Relaxed structures: RbCdF3

One point defect at a time was put into RbCdF3: F vacancy; Cd vacancy. The perfect cell has 40 atoms. Its lattice was held, and the atoms relaxed.

A neutral F vacancy in RbCdF3 (Pm-3m), 40-atom cell, spin-polarized, relaxed in r2SCAN (VASP):
{"group": "P4/mmm", "cell": {"a": 8.857, "c": 8.857}, "sites": [["Cd", "2g", 0, 0, 0.2328], ["Cd", "2h", 0.5, 0.5, 0.2527], ["Cd", "4i", 0, 0.5, 0.2498], ["F", "1b", 0, 0, 0.5], ["F", "1c", 0.5, 0.5, 0], ["F", "1d", 0.5, 0.5, 0.5], ["F", "2e", 0, 0.5, 0.5], ["F", "2f", 0, 0.5, 0], ["F", "8s", 0, 0.25, 0.2485], ["F", "8t", 0.2503, 0.5, 0.2465], ["Rb", "4j", 0.2606, 0.2606, 0], ["Rb", "4k", 0.2432, 0.2432, 0.5]]}

A neutral F vacancy in RbCdF3 (Pm-3m), 40-atom cell, spin-polarized, relaxed in PBE (GPAW):
{"group": "P4/mmm", "cell": {"a": 8.973, "c": 8.973}, "sites": [["Cd", "2g", 0, 0, 0.2441], ["Cd", "2h", 0.5, 0.5, 0.2517], ["Cd", "4i", 0, 0.5, 0.2492], ["F", "1b", 0, 0, 0.5], ["F", "1c", 0.5, 0.5, 0], ["F", "1d", 0.5, 0.5, 0.5], ["F", "2e", 0, 0.5, 0.5], ["F", "2f", 0, 0.5, 0], ["F", "8s", 0, 0.2499, 0.2417], ["F", "8t", 0.2505, 0.5, 0.2505], ["Rb", "4j", 0.2581, 0.2581, 0], ["Rb", "4k", 0.2493, 0.2493, 0.5]]}

A neutral Cd vacancy in RbCdF3 (Pm-3m), 40-atom cell, spin-polarized, relaxed in r2SCAN (VASP):
{"group": "Pm-3m", "cell": {"a": 8.857}, "sites": [["Cd", "1b", 0.5, 0.5, 0.5], ["Cd", "3c", 0, 0.5, 0.5], ["Cd", "3d", 0, 0, 0.5], ["F", "6e", 0, 0, 0.2641], ["F", "6f", 0.25, 0.5, 0.5], ["F", "12h", 0, 0.2521, 0.5], ["Rb", "8g", 0.2333, 0.2333, 0.2333]]}

A neutral Cd vacancy in RbCdF3 (Pm-3m), 40-atom cell, spin-polarized, relaxed in PBE (GPAW) (doubtful):
{"group": "Pm-3m", "cell": {"a": 8.973}, "sites": [["Cd", "1b", 0.5, 0.5, 0.5], ["Cd", "3c", 0, 0.5, 0.5], ["Cd", "3d", 0, 0, 0.5], ["F", "6e", 0, 0, 0.2676], ["F", "6f", 0.2503, 0.5, 0.5], ["F", "12h", 0, 0.2532, 0.5], ["Rb", "8g", 0.2338, 0.2338, 0.2338]]}
